Relaxed structures: In7Al28As13SSb21

A second S atom was put on As sites at different distances from the first, in S-doped InAl4As2Sb3. All runs used one cell of 70 atoms, in which the atoms and the lattice relaxed.

In7Al28As13SSb21 (R3), relaxed in r2SCAN:
{"group": "R3", "cell": {"a": 11.35, "c": 52.403}, "sites": [["Al", "3a", 0, 0, 0.1375], ["Al", "3a", 0, 0, 0.3415], ["Al", "3a", 0, 0, 0.7446], ["Al", "3a", 0, 0, 0.9482], ["Al", "9b", 0.047, 0.8094, 0.4103], ["Al", "9b", 0.0474, 0.8093, 0.6149], ["Al", "9b", 0.0482, 0.81, 0.0081], ["Al", "9b", 0.0483, 0.8056, 0.8041], ["Al", "9b", 0.1423, 0.4292, 0.9482], ["Al", "9b", 0.1426, 0.428, 0.1376], ["Al", "9b", 0.1437, 0.4291, 0.7436], ["Al", "9b", 0.144, 0.43, 0.3418], ["As", "3a", 0, 0, 0.9951], ["As", "9b", 0.0476, 0.8093, 0.6619], ["As", "9b", 0.0484, 0.8102, 0.4574], ["As", "9b", 0.1419, 0.4288, 0.9953], ["As", "9b", 0.1424, 0.4279, 0.7907], ["In", "3a", 0, 0, 0.5438], ["In", "9b", 0.0457, 0.8079, 0.21], ["In", "9b", 0.1414, 0.4271, 0.5438], ["S", "3a", 0, 0, 0.7904], ["Sb", "3a", 0, 0, 0.188], ["Sb", "3a", 0, 0, 0.3925], ["Sb", "3a", 0, 0, 0.5973], ["Sb", "9b", 0.0463, 0.8085, 0.2637], ["Sb", "9b", 0.0467, 0.8119, 0.8544], ["Sb", "9b", 0.0481, 0.8097, 0.0591], ["Sb", "9b", 0.1427, 0.4284, 0.5972], ["Sb", "9b", 0.1436, 0.4295, 0.3932], ["Sb", "9b", 0.1437, 0.4284, 0.1881]]}

In7Al28As13SSb21 (R3), relaxed in PBEsol:
{"group": "R3", "cell": {"a": 11.318, "c": 52.202}, "sites": [["Al", "3a", 0, 0, 0.1375], ["Al", "3a", 0, 0, 0.3414], ["Al", "3a", 0, 0, 0.7447], ["Al", "3a", 0, 0, 0.9481], ["Al", "9b", 0.047, 0.8094, 0.4104], ["Al", "9b", 0.0471, 0.8091, 0.6149], ["Al", "9b", 0.0478, 0.8069, 0.804], ["Al", "9b", 0.0484, 0.81, 0.008], ["Al", "9b", 0.1421, 0.4291, 0.9482], ["Al", "9b", 0.1429, 0.4278, 0.1376], ["Al", "9b", 0.1438, 0.4292, 0.7436], ["Al", "9b", 0.1441, 0.4301, 0.3417], ["As", "3a", 0, 0, 0.9952], ["As", "9b", 0.0475, 0.8092, 0.662], ["As", "9b", 0.049, 0.8105, 0.4576], ["As", "9b", 0.1417, 0.4288, 0.9954], ["As", "9b", 0.1425, 0.4277, 0.7909], ["In", "3a", 0, 0, 0.5439], ["In", "9b", 0.0451, 0.8073, 0.21], ["In", "9b", 0.1405, 0.4268, 0.5439], ["S", "3a", 0, 0, 0.7906], ["Sb", "3a", 0, 0, 0.1881], ["Sb", "3a", 0, 0, 0.3925], ["Sb", "3a", 0, 0, 0.5972], ["Sb", "9b", 0.0459, 0.812, 0.8545], ["Sb", "9b", 0.0462, 0.8086, 0.2636], ["Sb", "9b", 0.0481, 0.8097, 0.0591], ["Sb", "9b", 0.1428, 0.4283, 0.5972], ["Sb", "9b", 0.1435, 0.4295, 0.3931], ["Sb", "9b", 0.1441, 0.4283, 0.1882]]}

In7Al28As12S2Sb21 (P1), close pair, relaxed in r2SCAN:
70
Lattice="2.1215 11.1569 -0.003 8.5874 -7.4575 -0.0001 -2.1516 6.2088 -17.3832" pbc="T T T"
Sb 6.423 -1.261 -15.424
Sb 4.295 2.453 -15.006
Sb 2.152 6.188 -14.992
Sb 6.435 6.201 -15.005
Sb -0.012 9.918 -14.995
Sb 4.298 9.945 -15.008
Sb 2.085 13.66 -15.009
In 6.441 1.081 -13.973
In -0.122 5.049 -13.975
In 6.529 8.738 -13.963
In 4.293 4.937 -13.852
In 2.152 8.678 -13.871
In 4.238 12.429 -13.856
In -0.034 12.384 -13.834
Sb 2.141 1.243 -11.056
Sb 6.425 1.207 -11.137
Sb 4.289 4.947 -11.052
Sb -0.019 4.984 -11.14
Sb 2.136 8.684 -11.069
Sb 6.435 8.677 -11.137
Sb 8.574 4.953 -11.046
Al 4.292 -0.019 -10.166
Al 2.11 3.731 -10.17
Al 6.437 3.68 -10.173
Al -0.023 7.447 -10.168
Al 4.293 7.445 -10.178
Al 8.569 7.447 -10.168
Al 2.125 11.156 -10.136
As 4.277 -0.016 -7.694
As 2.12 3.72 -7.694
As 6.441 3.699 -7.702
As 4.282 7.437 -7.705
As 8.566 7.434 -7.7
As -0.014 7.455 -7.694
As 2.123 11.158 -7.67
Al 6.431 -1.245 -6.992
Al -0.018 2.475 -6.951
Al 4.289 2.473 -7.022
Al 2.128 6.203 -6.999
Al 6.428 6.19 -7.005
Al 4.253 9.904 -6.954
Al 8.579 2.469 -6.939
Sb 4.311 2.483 -4.377
Sb 6.434 -1.246 -4.334
Sb -0.001 2.457 -4.263
Sb 2.127 6.22 -4.341
Sb 6.445 6.192 -4.346
Sb 4.245 9.924 -4.268
Sb 8.595 2.481 -4.234
Al 4.281 4.962 -3.464
Al 4.287 -2.484 -3.42
Al 8.577 -2.499 -3.421
Al 6.432 1.23 -3.411
Al 2.202 1.269 -3.372
Al 8.554 4.96 -3.285
Al 2.13 8.664 -3.281
As 8.52 -2.59 -0.962
As 4.209 -2.396 -0.961
As 6.566 1.258 -0.954
As 4.273 4.935 -1.003
S 8.164 5.224 -0.981
S 2.163 8.177 -0.978
As 2.339 1.339 -0.936
Al 2.179 11.176 -0.892
Al 8.609 -0.168 -0.25
Al 6.361 3.757 -0.254
Al 4.29 7.321 -0.254
Al 6.265 -3.651 -0.248
Al 4.386 0.091 -0.241
Al 2.164 3.728 -0.249

In7Al28As12S2Sb21 (P1), close pair, relaxed in PBEsol:
70
Lattice="2.1104 11.1189 -0.0037 8.5599 -7.4354 -0.0014 -2.1431 6.1893 -17.3027" pbc="T T T"
Sb 6.405 -1.258 -15.427
Sb 4.287 2.44 -14.93
Sb 2.143 6.153 -14.917
Sb 6.406 6.197 -14.928
Sb -0.012 9.88 -14.918
Sb 4.291 9.911 -14.93
Sb 2.061 13.612 -14.933
In 6.42 1.048 -13.927
In -0.149 5.039 -13.928
In 6.536 8.732 -13.901
In 4.281 4.916 -13.777
In 2.148 8.64 -13.807
In -0.055 12.338 -13.763
In 4.213 12.391 -13.791
Sb 6.402 1.192 -11.106
Sb -0.026 4.971 -11.108
Sb 6.415 8.648 -11.094
Sb 2.134 1.239 -11.006
Sb 4.274 4.927 -10.994
Sb 8.543 4.935 -10.993
Sb 2.126 8.652 -11.02
Al 4.278 -0.021 -10.118
Al 2.092 3.721 -10.126
Al 6.416 3.654 -10.13
Al -0.028 7.421 -10.123
Al 4.28 7.421 -10.133
Al 8.539 7.422 -10.119
Al 2.115 11.116 -10.09
As 4.262 -0.017 -7.651
As 2.109 3.71 -7.653
As 6.421 3.681 -7.663
As -0.014 7.432 -7.653
As 4.272 7.412 -7.663
As 8.539 7.407 -7.656
As 2.114 11.12 -7.628
Al 6.411 -1.241 -6.965
Al 4.27 2.465 -7.001
Al 2.123 6.186 -6.974
Al 6.409 6.163 -6.98
Al -0.017 2.465 -6.919
Al 8.55 2.457 -6.913
Al 4.236 9.87 -6.925
Sb 4.29 2.475 -4.361
Sb 6.414 -1.244 -4.314
Sb 2.121 6.207 -4.319
Sb 6.432 6.163 -4.325
Sb 0.006 2.447 -4.237
Sb 8.56 2.468 -4.215
Sb 4.229 9.894 -4.243
Al 4.267 4.945 -3.452
Al 4.275 -2.482 -3.406
Al 8.552 -2.491 -3.405
Al 6.4 1.224 -3.395
Al 2.196 1.264 -3.337
Al 8.532 4.935 -3.264
Al 2.119 8.642 -3.262
As 4.202 -2.388 -0.951
As 4.257 4.922 -0.996
S 8.185 5.179 -0.951
S 2.155 8.213 -0.95
Al 2.122 11.112 -0.98
As 8.5 -2.581 -0.95
As 2.301 1.312 -0.899
As 6.542 1.256 -0.942
Al 6.344 3.743 -0.254
Al 4.281 7.308 -0.254
Al 6.256 -3.642 -0.248
Al 8.579 -0.161 -0.25
Al 4.375 0.088 -0.241
Al 2.154 3.716 -0.249

In7Al28As12S2Sb21 (P1), middle pair, relaxed in r2SCAN:
70
Lattice="2.1415 11.1582 -0.0029 8.5832 -7.4421 0.001 -2.1456 6.2044 -17.4133" pbc="T T T"
Sb 6.44 -1.267 -15.086
Sb 6.477 6.204 -15.073
Sb 2.119 13.655 -15.074
Sb 4.271 2.475 -15.05
Sb 2.163 6.225 -15.049
Sb -0.007 9.912 -15.049
Sb 4.28 9.931 -15.049
In 6.421 1.22 -13.919
In 0.019 4.975 -13.907
In 4.313 4.965 -13.921
In 2.142 8.699 -13.865
In 6.426 8.683 -13.908
In 0.013 12.379 -13.872
In 4.259 12.406 -13.883
Sb 2.129 1.244 -11.052
Sb 6.427 1.229 -11.106
Sb 0.002 4.965 -11.103
Sb 4.302 4.96 -11.108
Sb 8.591 4.951 -11.052
Sb 6.433 8.677 -11.104
Sb 2.143 8.69 -11.047
Al 4.287 -0.007 -10.171
Al 2.151 3.739 -10.172
Al 6.432 3.704 -10.173
Al -0.013 7.438 -10.173
Al 4.296 7.432 -10.174
Al 8.581 7.448 -10.18
Al 2.143 11.158 -10.104
As 4.277 0.005 -7.708
As 2.158 3.737 -7.71
As 6.448 3.716 -7.71
As 0.001 7.437 -7.713
As 4.285 7.433 -7.714
As 8.571 7.444 -7.723
S 2.143 11.147 -7.718
Al 6.427 -1.237 -7.023
Al 8.555 2.441 -7.02
Al 4.296 2.48 -7.025
Al 0 2.552 -7.042
Al 2.141 6.215 -7.005
Al 6.437 6.198 -7.028
Al 4.313 9.883 -7.023
Sb 6.435 -1.24 -4.366
Sb 0.003 2.462 -4.385
Sb 4.299 2.482 -4.367
Sb 6.429 6.204 -4.369
Sb 8.607 2.486 -4.347
Sb 2.141 6.205 -4.329
Sb 4.261 9.924 -4.35
Al 4.289 -2.476 -3.448
Al 8.571 -2.496 -3.449
Al 6.441 1.238 -3.448
Al 2.155 1.251 -3.44
Al 4.295 4.956 -3.434
Al 8.572 4.972 -3.441
Al 2.141 8.671 -3.384
As 4.281 -2.467 -0.983
As 8.582 -2.499 -0.983
As 2.151 1.24 -0.981
As 6.449 1.247 -0.983
As 4.284 4.954 -0.976
As 8.572 4.957 -0.983
S 2.143 8.677 -1.004
Al 6.423 -3.723 -0.287
Al 4.297 0.007 -0.289
Al 8.546 -0.038 -0.307
Al 2.141 3.716 -0.287
Al 6.433 3.722 -0.288
Al 4.33 7.409 -0.305
Al 2.14 11.212 -0.317

In7Al28As12S2Sb21 (P1), middle pair, relaxed in PBEsol:
70
Lattice="2.1357 11.1203 -0.0016 8.5569 -7.4162 0.0009 -2.14 6.1813 -17.3448" pbc="T T T"
Sb 6.419 -1.269 -15.026
Sb 4.252 2.465 -14.99
Sb 2.156 6.209 -14.986
Sb 6.466 6.181 -15.011
Sb -0.007 9.878 -14.989
Sb 4.265 9.894 -14.99
Sb 2.108 13.605 -15.012
In 6.399 1.215 -13.872
In 0.02 4.955 -13.853
In 4.302 4.95 -13.874
In 6.404 8.652 -13.851
In 2.134 8.674 -13.803
In 0.015 12.333 -13.807
In 4.242 12.361 -13.828
Sb 6.406 1.223 -11.073
Sb 0.006 4.948 -11.066
Sb 4.292 4.942 -11.075
Sb 6.412 8.646 -11.063
Sb 2.123 1.244 -11.013
Sb 8.562 4.935 -11.005
Sb 2.136 8.66 -11.003
Al 4.273 -0.008 -10.133
Al 2.148 3.73 -10.134
Al 6.41 3.687 -10.133
Al -0.016 7.413 -10.136
Al 4.283 7.403 -10.134
Al 8.557 7.426 -10.141
Al 2.139 11.122 -10.063
As 4.261 0.002 -7.673
As 2.153 3.718 -7.673
As 6.431 3.705 -7.673
As 0 7.412 -7.678
As 4.267 7.407 -7.677
As 8.548 7.415 -7.686
S 2.138 11.115 -7.675
Al 6.407 -1.235 -7
Al 8.542 2.441 -6.998
Al 0.002 2.519 -7.023
Al 4.287 2.469 -7.003
Al 2.131 6.19 -6.981
Al 6.416 6.18 -7.006
Al 4.286 9.856 -7
Sb 6.415 -1.236 -4.35
Sb 0.004 2.448 -4.371
Sb 4.286 2.473 -4.352
Sb 6.409 6.183 -4.354
Sb 8.582 2.48 -4.33
Sb 2.133 6.181 -4.312
Sb 4.246 9.891 -4.332
Al 4.274 -2.467 -3.436
Al 8.543 -2.492 -3.436
Al 2.15 1.248 -3.421
Al 6.423 1.235 -3.434
Al 4.282 4.938 -3.419
Al 8.545 4.958 -3.423
Al 2.134 8.64 -3.367
As 4.264 -2.457 -0.971
As 8.555 -2.49 -0.972
As 2.146 1.23 -0.964
As 6.435 1.248 -0.97
As 4.266 4.939 -0.962
As 8.548 4.939 -0.966
S 2.138 8.648 -0.984
Al 6.401 -3.71 -0.29
Al 4.291 0.009 -0.289
Al 8.536 -0.029 -0.311
Al 2.131 3.701 -0.29
Al 6.411 3.714 -0.291
Al 4.301 7.393 -0.309
Al 2.135 11.153 -0.319

In7Al28As12S2Sb21 (P1), far pair, relaxed in r2SCAN:
70
Lattice="2.1497 11.1524 0.0011 8.5843 -7.4322 0.0032 -2.1519 6.1946 -17.4169" pbc="T T T"
Sb 6.443 -1.245 -15.072
Sb 4.287 2.48 -15.05
Sb 2.172 6.185 -15.051
Sb 6.463 6.217 -15.073
Sb 4.282 9.925 -15.06
Sb 2.093 13.631 -15.068
Sb -0.012 9.899 -15.05
In 6.424 1.237 -13.88
In 0.012 4.96 -13.913
In 4.328 4.957 -13.888
In 2.145 8.668 -13.902
In 6.432 8.694 -13.905
In -0.026 12.363 -13.866
In 4.268 12.411 -13.918
Sb 6.43 1.245 -11.051
Sb 2.134 1.251 -11.106
Sb -0.004 4.959 -11.109
Sb 4.308 4.955 -11.061
Sb 2.146 8.672 -11.1
Sb 6.437 8.678 -11.1
Sb 8.572 4.951 -11.044
Al 4.27 -0.001 -10.171
Al 2.139 3.724 -10.174
Al 0.006 7.432 -10.174
Al 4.292 7.444 -10.173
Al 8.584 7.448 -10.176
Al 2.156 11.146 -10.173
Al 6.434 3.714 -10.101
As 4.282 -0.007 -7.708
As 2.141 3.735 -7.711
S 6.432 3.716 -7.716
As -0.003 7.428 -7.714
As 4.281 7.437 -7.712
As 8.589 7.437 -7.719
As 2.153 11.157 -7.713
Al 6.43 -1.24 -7.024
Al 8.658 2.44 -7.012
Al 0.001 2.482 -7.027
Al 4.246 2.456 -7.045
Al 2.144 6.215 -7.004
Al 6.437 6.246 -7.043
Al 4.28 9.905 -7
Sb 6.433 -1.245 -4.364
Sb 0.008 2.479 -4.368
Sb 4.311 2.491 -4.387
Sb 6.441 6.173 -4.385
Sb 8.579 2.482 -4.342
Sb 2.142 6.211 -4.329
Sb 4.284 9.907 -4.326
Al 4.293 -2.495 -3.447
Al 8.578 -2.48 -3.431
Al 2.16 1.249 -3.449
Al 6.432 1.227 -3.437
Al 4.292 4.958 -3.437
Al 8.597 4.968 -3.437
Al 2.14 8.679 -3.389
As 4.293 -2.484 -0.981
As 8.59 -2.481 -0.971
As 2.164 1.243 -0.983
As 6.442 1.245 -0.977
As 4.291 4.951 -0.977
As 8.581 4.959 -0.978
S 2.137 8.676 -1.001
Al 6.441 -3.716 -0.282
Al 4.305 -0.007 -0.287
Al 8.55 -0.023 -0.303
Al 2.145 3.717 -0.285
Al 6.442 3.721 -0.289
Al 4.334 7.405 -0.297
Al 2.153 11.215 -0.306

In7Al28As12S2Sb21 (P1), far pair, relaxed in PBEsol:
70
Lattice="2.1428 11.1169 0.0008 8.5557 -7.4082 0.0036 -2.145 6.1752 -17.3498" pbc="T T T"
Sb 6.421 -1.238 -15.014
Sb 4.272 2.474 -14.992
Sb 2.165 6.162 -14.992
Sb 6.445 6.198 -15.014
Sb -0.011 9.867 -14.991
Sb 4.267 9.894 -15.001
Sb 2.079 13.593 -15.008
In 0.01 4.947 -13.855
In 6.411 8.667 -13.852
In 4.25 12.374 -13.87
In 6.402 1.237 -13.826
In 4.317 4.941 -13.833
In 2.138 8.637 -13.85
In -0.027 12.321 -13.808
Sb 2.125 1.25 -11.073
Sb -0.002 4.943 -11.067
Sb 2.138 8.644 -11.063
Sb 6.417 8.651 -11.064
Sb 6.407 1.236 -11.013
Sb 4.296 4.94 -11.022
Sb 8.546 4.935 -11.003
Al 4.25 -0.001 -10.134
Al 2.134 3.713 -10.135
Al 6.415 3.698 -10.063
Al 0.005 7.408 -10.135
Al 4.279 7.422 -10.136
Al 8.556 7.425 -10.137
Al 2.151 11.109 -10.137
As 4.263 -0.005 -7.673
As 2.139 3.73 -7.674
S 6.418 3.701 -7.674
As -0.012 7.408 -7.678
As 4.27 7.412 -7.678
As 8.562 7.409 -7.682
As 2.143 11.123 -7.679
Al 6.403 -1.238 -7.003
Al 8.609 2.444 -6.994
Al 0.007 2.475 -7.007
Al 4.245 2.456 -7.024
Al 2.134 6.204 -6.982
Al 6.418 6.209 -7.023
Al 4.262 9.873 -6.976
Sb 6.411 -1.241 -4.35
Sb 0.01 2.471 -4.354
Sb 4.3 2.485 -4.372
Sb 6.42 6.15 -4.37
Sb 8.547 2.477 -4.326
Sb 2.134 6.192 -4.313
Sb 4.272 9.876 -4.31
Al 4.28 -2.491 -3.435
Al 8.548 -2.472 -3.417
Al 2.156 1.247 -3.436
Al 6.41 1.223 -3.419
Al 4.277 4.944 -3.419
Al 8.57 4.955 -3.42
Al 2.131 8.655 -3.376
As 4.275 -2.48 -0.97
As 8.561 -2.47 -0.959
As 2.162 1.232 -0.972
As 6.425 1.245 -0.962
As 4.27 4.937 -0.962
As 8.556 4.941 -0.963
S 2.131 8.652 -0.985
Al 6.42 -3.704 -0.284
Al 4.297 -0.011 -0.29
Al 8.536 -0.015 -0.307
Al 2.134 3.7 -0.287
Al 6.419 3.714 -0.291
Al 4.301 7.391 -0.301
Al 2.15 11.16 -0.312

InAl4As2Sb3 (R3), relaxed in r2SCAN:
{"group": "R3", "cell": {"a": 11.312, "c": 52.65}, "sites": [["Al", "3a", 0, 0, 0.0909], ["Al", "3a", 0, 0, 0.2805], ["Al", "3a", 0, 0, 0.4848], ["Al", "3a", 0, 0, 0.8867], ["Al", "9b", 0.0476, 0.8095, 0.5534], ["Al", "9b", 0.0476, 0.8094, 0.7576], ["Al", "9b", 0.0476, 0.8095, 0.9472], ["Al", "9b", 0.0476, 0.8095, 0.1515], ["Al", "9b", 0.1429, 0.4286, 0.4848], ["Al", "9b", 0.1429, 0.4286, 0.8867], ["Al", "9b", 0.1429, 0.4286, 0.2805], ["Al", "9b", 0.1429, 0.4287, 0.0909], ["As", "3a", 0, 0, 0.1378], ["As", "3a", 0, 0, 0.9336], ["As", "9b", 0.0476, 0.8095, 0.6003], ["As", "9b", 0.0476, 0.8095, 0.8045], ["As", "9b", 0.1428, 0.4286, 0.9336], ["As", "9b", 0.1429, 0.4286, 0.1378], ["In", "3a", 0, 0, 0.6866], ["In", "9b", 0.0478, 0.8096, 0.3532], ["In", "9b", 0.1429, 0.4286, 0.6865], ["Sb", "3a", 0, 0, 0.3309], ["Sb", "3a", 0, 0, 0.5355], ["Sb", "3a", 0, 0, 0.7399], ["Sb", "9b", 0.0476, 0.8095, 0.4065], ["Sb", "9b", 0.0476, 0.8095, 0.9976], ["Sb", "9b", 0.0476, 0.8095, 0.2021], ["Sb", "9b", 0.1428, 0.4286, 0.7399], ["Sb", "9b", 0.1428, 0.4287, 0.3309], ["Sb", "9b", 0.1429, 0.4286, 0.5355]]}

InAl4As2Sb3 (R3), relaxed in PBEsol:
{"group": "R3", "cell": {"a": 11.284, "c": 52.476}, "sites": [["Al", "3a", 0, 0, 0.091], ["Al", "3a", 0, 0, 0.2803], ["Al", "3a", 0, 0, 0.4847], ["Al", "3a", 0, 0, 0.8867], ["Al", "9b", 0.0476, 0.8095, 0.1514], ["Al", "9b", 0.0476, 0.8095, 0.9469], ["Al", "9b", 0.0476, 0.8095, 0.5534], ["Al", "9b", 0.0476, 0.8095, 0.7577], ["Al", "9b", 0.1428, 0.4285, 0.091], ["Al", "9b", 0.1429, 0.4286, 0.2803], ["Al", "9b", 0.1429, 0.4286, 0.8867], ["Al", "9b", 0.1429, 0.4286, 0.4847], ["As", "3a", 0, 0, 0.1379], ["As", "3a", 0, 0, 0.9337], ["As", "9b", 0.0476, 0.8095, 0.6004], ["As", "9b", 0.0476, 0.8095, 0.8046], ["As", "9b", 0.1429, 0.4286, 0.138], ["As", "9b", 0.1429, 0.4286, 0.9337], ["In", "3a", 0, 0, 0.6867], ["In", "9b", 0.0476, 0.8095, 0.3533], ["In", "9b", 0.1429, 0.4286, 0.6867], ["Sb", "3a", 0, 0, 0.3309], ["Sb", "3a", 0, 0, 0.5354], ["Sb", "3a", 0, 0, 0.7398], ["Sb", "9b", 0.0476, 0.8095, 0.2021], ["Sb", "9b", 0.0476, 0.8095, 0.9975], ["Sb", "9b", 0.0476, 0.8095, 0.4065], ["Sb", "9b", 0.1429, 0.4286, 0.5354], ["Sb", "9b", 0.1429, 0.4286, 0.3309], ["Sb", "9b", 0.1429, 0.4286, 0.7398]]}
